Nb2ZrSe6 (C2/m)

This crystal was modelled from Nb2MoSe6 (C2/m) by replacing Mo by Zr.

The geometry is from r2SCAN+D3(BJ) (500 eV cutoff) under symmetry constraints. Values from the hybrid HSE06+D3(BJ) and rVV10 follow a separate relaxation.

Computing times, on virtual CPUs of a shared Intel Xeon server
Method | k-points | One run
r2SCAN+D3(BJ) | 10×5×10 | 4 min on 4 CPUs
rVV10 | 10×5×10 | 3 min on 2 CPUs
HSE06+D3(BJ) | 10×5×10 | 2.4 min on 16 CPUs
One run is the wall time to compute the 9-atom cell from scratch, at fixed geometry with those k-points, plus any analysis of its bands, orbitals and charges, which differs between methods.

HSE06+D3(BJ): In tests on layered crystals, this functional made a layer's own lattice about 1% too small, and put the layers about 3% too close. HSE06+D3(BJ) tends to make a metal's bands too wide and its moments too large, so a GGA is often nearer to measurement. The density of states is a broadened average over interpolated bands, and can be 20% or more from the value at the Fermi level itself.

Monoclinic, C2/m (No. 12), with a = 16.404 Å, b = 3.575 Å, c = 7.599 Å, β = 107.9°
Se 4i (0.1714, 0, 0.091), 4i (0.1649, 0, 0.589), 4i (0.5027, 0, 0.261)
Nb 4i (0.3283, 0, 0.656)
Zr 2a (0, 0, 0)

Property | r2SCAN+D3(BJ) | HSE06+D3(BJ) | rVV10
Formation energy (eV/atom) | −1.126 | −1.079 | −0.923
Volume per atom (Å³) | 23.56 | 21.71 | 24.27
Density of states at E_F (states/eV per atom) | 0.53 | 0.42 | 0.60

It has no band gap in r2SCAN+D3(BJ), and the states at the Fermi level are mainly Nb d and Se p. It has none in HSE06+D3(BJ) either. The tight-binding model GFN1-xTB has no result, as it relaxes the crystal to another structure.